Relaxed structures: Cd3Hg3Zn2Se8

In Cd3Hg3Zn2Se8, every Cd atom was replaced by Mg or Pb. Each began in the structure of Cd3Hg3Zn2Se8, and the atoms and the lattice relaxed within its symmetry.

Cd3Hg3Zn2Se8 (Cmm2), relaxed in PBE (VASP):
{"group": "Cmm2", "cell": {"a": 8.637, "b": 8.639, "c": 12.222}, "sites": [["Cd", "2b", 0, 0.5, 0.4991], ["Cd", "4c", 0.25, 0.25, 0.2506], ["Hg", "2b", 0, 0.5, 0.0015], ["Hg", "4c", 0.25, 0.25, 0.7494], ["Se", "4d", 0.2359, 0, 0.1208], ["Se", "4d", 0.2375, 0, 0.6162], ["Se", "4e", 0, 0.2362, 0.8823], ["Se", "4e", 0, 0.2383, 0.3806], ["Zn", "2a", 0, 0, 0.0013], ["Zn", "2a", 0, 0, 0.4982]]}

Cd3Hg3Zn2Se8 (Cmm2), relaxed in LDA (SIESTA):
{"group": "Cmm2", "cell": {"a": 8.411, "b": 8.431, "c": 11.891}, "sites": [["Cd", "2b", 0, 0.5, 0.4983], ["Cd", "4c", 0.25, 0.25, 0.7492], ["Hg", "2b", 0, 0.5, 0.9929], ["Hg", "4c", 0.25, 0.25, 0.2509], ["Se", "4d", 0.24, 0, 0.1182], ["Se", "4d", 0.2412, 0, 0.6201], ["Se", "4e", 0, 0.2339, 0.8788], ["Se", "4e", 0, 0.236, 0.3838], ["Zn", "2a", 0, 0, 0.0016], ["Zn", "2a", 0, 0, 0.5052]]}

Mg3Hg3Zn2Se8 (Cmm2), relaxed in r2SCAN (our DFT code):
{"group": "Cmm2", "cell": {"a": 8.441, "b": 8.452, "c": 11.884}, "sites": [["Hg", "2b", 0, 0.5, 0.0064], ["Hg", "4c", 0.25, 0.25, 0.7473], ["Mg", "2b", 0, 0.5, 0.4961], ["Mg", "4c", 0.25, 0.25, 0.2524], ["Se", "4d", 0.2359, 0, 0.8836], ["Se", "4d", 0.2449, 0, 0.3766], ["Se", "4e", 0, 0.235, 0.1293], ["Se", "4e", 0, 0.2417, 0.6102], ["Zn", "2a", 0, 0, 0.0058], ["Zn", "2a", 0, 0, 0.4929]]}

Mg3Hg3Zn2Se8 (Cmm2), relaxed in LDA (SIESTA):
{"group": "Cmm2", "cell": {"a": 8.363, "b": 8.423, "c": 11.682}, "sites": [["Hg", "2b", 0, 0.5, 0.0181], ["Hg", "4c", 0.25, 0.25, 0.7476], ["Mg", "2b", 0, 0.5, 0.5035], ["Mg", "4c", 0.25, 0.25, 0.2517], ["Se", "4d", 0.2442, 0, 0.8828], ["Se", "4d", 0.2488, 0, 0.3763], ["Se", "4e", 0, 0.2292, 0.1274], ["Se", "4e", 0, 0.2368, 0.6112], ["Zn", "2a", 0, 0, 0.488], ["Zn", "2a", 0, 0, 0.9965]]}

Pb3Hg3Zn2Se8 (Cmm2), unstable to distortion according to a learned potential, relaxed in PBE (VASP):
{"group": "Cmm2", "cell": {"a": 8.954, "b": 8.969, "c": 12.827}, "sites": [["Hg", "2b", 0, 0.5, 0.0128], ["Hg", "4c", 0.25, 0.25, 0.2436], ["Pb", "2b", 0, 0.5, 0.4857], ["Pb", "4c", 0.25, 0.25, 0.7564], ["Se", "4d", 0.2198, 0, 0.6059], ["Se", "4d", 0.2389, 0, 0.1229], ["Se", "4e", 0, 0.2222, 0.3641], ["Se", "4e", 0, 0.2346, 0.9076], ["Zn", "2a", 0, 0, 0.0177], ["Zn", "2a", 0, 0, 0.4828]]}

Pb3Hg3Zn2Se8 (Cmm2), unstable to distortion according to a learned potential, relaxed in r2SCAN (our DFT code):
{"group": "Cmm2", "cell": {"a": 8.831, "b": 8.868, "c": 12.704}, "sites": [["Hg", "2b", 0, 0.5, 0.9865], ["Hg", "4c", 0.25, 0.25, 0.757], ["Pb", "2b", 0, 0.5, 0.5164], ["Pb", "4c", 0.25, 0.25, 0.2432], ["Se", "4d", 0.2184, 0, 0.3951], ["Se", "4d", 0.2392, 0, 0.8765], ["Se", "4e", 0, 0.2203, 0.6375], ["Se", "4e", 0, 0.2339, 0.0898], ["Zn", "2a", 0, 0, 0.5185], ["Zn", "2a", 0, 0, 0.9804]]}

Pb3Hg3Zn2Se8 (Cmm2), unstable to distortion according to a learned potential, relaxed in LDA (SIESTA):
{"group": "Cmm2", "cell": {"a": 8.717, "b": 8.848, "c": 12.448}, "sites": [["Hg", "2b", 0, 0.5, 0.9935], ["Hg", "4c", 0.25, 0.25, 0.7574], ["Pb", "2b", 0, 0.5, 0.5233], ["Pb", "4c", 0.25, 0.25, 0.2426], ["Se", "4d", 0.2243, 0, 0.3946], ["Se", "4d", 0.2448, 0, 0.8754], ["Se", "4e", 0, 0.2162, 0.6392], ["Se", "4e", 0, 0.2322, 0.0877], ["Zn", "2a", 0, 0, 0.5153], ["Zn", "2a", 0, 0, 0.9742]]}

Mg3Hg3Zn2Se8 (Cmm2), held on the lattice of Cd3Hg3Zn2Se8, relaxed in PBEsol (our DFT code):
{"group": "Cmm2", "cell": {"a": 8.466, "b": 8.467, "c": 11.969}, "sites": [["Hg", "2b", 0, 0.5, 0.0062], ["Hg", "4c", 0.25, 0.25, 0.7478], ["Mg", "2b", 0, 0.5, 0.4972], ["Mg", "4c", 0.25, 0.25, 0.2518], ["Se", "4d", 0.2374, 0, 0.8828], ["Se", "4d", 0.2435, 0, 0.3777], ["Se", "4e", 0, 0.2349, 0.127], ["Se", "4e", 0, 0.2405, 0.6123], ["Zn", "2a", 0, 0, 0.0034], ["Zn", "2a", 0, 0, 0.4944]]}

Mg3Hg3Zn2Se8 (Cmm2), held on the lattice of Cd3Hg3Zn2Se8, relaxed in r2SCAN (our DFT code):
{"group": "Cmm2", "cell": {"a": 8.53, "b": 8.534, "c": 12.056}, "sites": [["Hg", "2b", 0, 0.5, 0.9943], ["Hg", "4c", 0.25, 0.25, 0.2525], ["Mg", "2b", 0, 0.5, 0.504], ["Mg", "4c", 0.25, 0.25, 0.7478], ["Se", "4d", 0.2359, 0, 0.1165], ["Se", "4d", 0.2446, 0, 0.6232], ["Se", "4e", 0, 0.2353, 0.8711], ["Se", "4e", 0, 0.2417, 0.3893], ["Zn", "2a", 0, 0, 0.5065], ["Zn", "2a", 0, 0, 0.9943]]}

Mg3Hg3Zn2Se8 (Cmm2), held on the lattice of Cd3Hg3Zn2Se8, relaxed in LDA (SIESTA):
{"group": "Cmm2", "cell": {"a": 8.411, "b": 8.431, "c": 11.891}, "sites": [["Hg", "2b", 0, 0.5, 0.0139], ["Hg", "4c", 0.25, 0.25, 0.7475], ["Mg", "2b", 0, 0.5, 0.5021], ["Mg", "4c", 0.25, 0.25, 0.2514], ["Se", "4d", 0.2422, 0, 0.8827], ["Se", "4d", 0.2474, 0, 0.3768], ["Se", "4e", 0, 0.2314, 0.1271], ["Se", "4e", 0, 0.2376, 0.6124], ["Zn", "2a", 0, 0, 0.4896], ["Zn", "2a", 0, 0, 0.9987]]}
